Relaxed structures: Co4GeSi3

In Co4GeSi3, every Co atom was replaced by Ti, Ni, Ru or Ir. Each began in the structure of Co4GeSi3, and the atoms and the lattice relaxed within its symmetry.

Co4GeSi3 (R3), relaxed in LDA (VASP):
{"group": "R3", "cell": {"a": 6.216, "c": 7.66}, "sites": [["Co", "3a", 0, 0, 0.1478], ["Co", "9b", 0.0222, 0.7608, 0.6168], ["Ge", "3a", 0, 0, 0.8434], ["Si", "9b", 0.1083, 0.3976, 0.0528]]}

Ni4GeSi3 (R3), relaxed in LDA (VASP):
{"group": "R3", "cell": {"a": 6.319, "c": 7.838}, "sites": [["Ge", "3a", 0, 0, 0.8473], ["Ni", "3a", 0, 0, 0.1533], ["Ni", "9b", 0.0244, 0.763, 0.6144], ["Si", "9b", 0.106, 0.3989, 0.0521]]}

Ru4GeSi3 (R3), relaxed in LDA (VASP):
{"group": "R3", "cell": {"a": 6.63, "c": 8.217}, "sites": [["Ge", "3a", 0, 0, 0.8395], ["Ru", "3a", 0, 0, 0.133], ["Ru", "9b", 0.0052, 0.7519, 0.6216], ["Si", "9b", 0.1111, 0.394, 0.0542]]}

Ir4GeSi3 (R3), relaxed in LDA (VASP):
{"group": "R3", "cell": {"a": 6.698, "c": 8.278}, "sites": [["Ge", "3a", 0, 0, 0.8398], ["Ir", "3a", 0, 0, 0.1714], ["Ir", "9b", 0.0534, 0.7772, 0.6089], ["Si", "9b", 0.1083, 0.3934, 0.0541]]}

Ru4GeSi3 (R3), held on the lattice of Co4GeSi3, relaxed in LDA (VASP):
{"group": "R3", "cell": {"a": 6.216, "c": 7.66}, "sites": [["Ge", "3a", 0, 0, 0.8443], ["Ru", "3a", 0, 0, 0.1453], ["Ru", "9b", 0.0215, 0.7608, 0.6178], ["Si", "9b", 0.1069, 0.397, 0.0523]]}
